Relaxed structures: CrAu4

Biaxial strain was applied to CrAu4 in the (001) plane. Positive strain is tensile. The atoms and the rest of the lattice relaxed, so that the only stress is the imposed one.

CrAu4 (C2/m), spin-polarized, relaxed in MS-PBEl (VASP):
{"group": "C2/m", "cell": {"a": 9.106, "b": 3.994, "c": 6.421, "beta": 134.55}, "sites": [["Au", "4i", 0.1027, 0.5, 0.8049], ["Au", "4i", 0.2032, 0, 0.6009], ["Cr", "2a", 0, 0, 0]]}

CrAu4 (C2/m), spin-polarized, relaxed in HISS (our DFT code):
{"group": "C2/m", "cell": {"a": 9.128, "b": 4.076, "c": 6.457, "beta": 133.96}, "sites": [["Au", "4i", 0.1017, 0.5, 0.8024], ["Au", "4i", 0.2017, 0, 0.6003], ["Cr", "2a", 0, 0, 0]]}

CrAu4 (C2/m), +1.5% biaxial strain in the (001) plane, spin-polarized, relaxed in PBEsol (our DFT code):
{"group": "C2/m", "cell": {"a": 8.96, "b": 4.037, "c": 6.408, "beta": 134.11}, "sites": [["Au", "4i", 0.1027, 0.5, 0.4007], ["Au", "4i", 0.2047, 0, 0.8081], ["Cr", "2a", 0, 0, 0]]}

CrAu4 (C2/m), +1.5% biaxial strain in the (001) plane, spin-polarized, relaxed in HISS (our DFT code):
{"group": "C2/m", "cell": {"a": 9.13, "b": 4.138, "c": 6.461, "beta": 134.19}, "sites": [["Au", "4i", 0.1013, 0.5, 0.4012], ["Au", "4i", 0.2019, 0, 0.8036], ["Cr", "2a", 0, 0, 0]]}

CrAu4 (C2/m), +1.5% biaxial strain in the (001) plane, spin-polarized, relaxed in HSE06 (our DFT code):
{"group": "C2/m", "cell": {"a": 9.116, "b": 4.126, "c": 6.459, "beta": 134.05}, "sites": [["Au", "4i", 0.1018, 0.5, 0.4013], ["Au", "4i", 0.2029, 0, 0.8053], ["Cr", "2a", 0, 0, 0]]}

CrAu4 (C2/m), +3% biaxial strain in the (001) plane, spin-polarized, relaxed in PBEsol (our DFT code):
{"group": "C2/m", "cell": {"a": 8.804, "b": 4.097, "c": 6.389, "beta": 133.05}, "sites": [["Au", "4i", 0.1042, 0.5, 0.8094], ["Au", "4i", 0.2013, 0, 0.5988], ["Cr", "2a", 0, 0, 0]]}

CrAu4 (C2/m), +3% biaxial strain in the (001) plane, spin-polarized, relaxed in HISS (our DFT code):
{"group": "C2/m", "cell": {"a": 8.976, "b": 4.199, "c": 6.483, "beta": 133.51}, "sites": [["Au", "4i", 0.1017, 0.5, 0.8036], ["Au", "4i", 0.2, 0, 0.5992], ["Cr", "2a", 0, 0, 0]]}

CrAu4 (C2/m), +3% biaxial strain in the (001) plane, spin-polarized, relaxed in HSE06 (our DFT code):
{"group": "C2/m", "cell": {"a": 8.964, "b": 4.187, "c": 6.502, "beta": 133.57}, "sites": [["Au", "4i", 0.1027, 0.5, 0.8058], ["Au", "4i", 0.2002, 0, 0.5988], ["Cr", "2a", 0, 0, 0]]}

CrAu4 (C2/m), +4.5% biaxial strain in the (001) plane, spin-polarized, relaxed in PBEsol (our DFT code):
{"group": "C2/m", "cell": {"a": 8.636, "b": 4.156, "c": 6.283, "beta": 131.1}, "sites": [["Au", "4i", 0.1046, 0.5, 0.81], ["Au", "4i", 0.2012, 0, 0.5991], ["Cr", "2a", 0, 0, 0]]}

CrAu4 (C2/m), +4.5% biaxial strain in the (001) plane, spin-polarized, relaxed in r2SCAN (our DFT code):
{"group": "C2/m", "cell": {"a": 8.735, "b": 4.202, "c": 6.361, "beta": 131.05}, "sites": [["Au", "4i", 0.104, 0.5, 0.809], ["Au", "4i", 0.2014, 0, 0.6], ["Cr", "2a", 0, 0, 0]]}

CrAu4 (C2/m), +4.5% biaxial strain in the (001) plane, spin-polarized, relaxed in MS-PBEl (VASP):
{"group": "C2/m", "cell": {"a": 8.665, "b": 4.173, "c": 6.328, "beta": 131.27}, "sites": [["Au", "4i", 0.1036, 0.5, 0.8075], ["Au", "4i", 0.2013, 0, 0.6001], ["Cr", "2a", 0, 0, 0]]}

CrAu4 (C2/m), +4.5% biaxial strain in the (001) plane, spin-polarized, relaxed in HISS (our DFT code):
{"group": "C2/m", "cell": {"a": 8.773, "b": 4.26, "c": 6.301, "beta": 130.86}, "sites": [["Au", "4i", 0.1009, 0.5, 0.8026], ["Au", "4i", 0.2009, 0, 0.6016], ["Cr", "2a", 0, 0, 0]]}

CrAu4 (C2/m), +4.5% biaxial strain in the (001) plane, spin-polarized, relaxed in HSE06 (our DFT code):
{"group": "C2/m", "cell": {"a": 8.761, "b": 4.248, "c": 6.314, "beta": 130.86}, "sites": [["Au", "4i", 0.102, 0.5, 0.8047], ["Au", "4i", 0.2012, 0, 0.6011], ["Cr", "2a", 0, 0, 0]]}

CrAu4 (C2/m), +4.5% biaxial strain in the (001) plane, other dimensions held, spin-polarized, relaxed in PBEsol (our DFT code):
{"group": "C2/m", "cell": {"a": 9.128, "b": 4.156, "c": 6.553, "beta": 133.71}, "sites": [["Au", "4i", 0.1027, 0.5, 0.4017], ["Au", "4i", 0.2059, 0, 0.8098], ["Cr", "2a", 0, 0, 0]]}

CrAu4 (C2/m), +4.5% biaxial strain in the (001) plane, other dimensions held, spin-polarized, relaxed in HISS (our DFT code):
{"group": "C2/m", "cell": {"a": 9.294, "b": 4.26, "c": 6.6, "beta": 133.73}, "sites": [["Au", "4i", 0.1005, 0.5, 0.4014], ["Au", "4i", 0.2025, 0, 0.8033], ["Cr", "2a", 0, 0, 0]]}

CrAu4 (C2/m), +4.5% biaxial strain in the (001) plane, other dimensions held, spin-polarized, relaxed in HSE06 (our DFT code):
{"group": "C2/m", "cell": {"a": 9.282, "b": 4.248, "c": 6.61, "beta": 133.69}, "sites": [["Au", "4i", 0.1013, 0.5, 0.4016], ["Au", "4i", 0.2036, 0, 0.8057], ["Cr", "2a", 0, 0, 0]]}
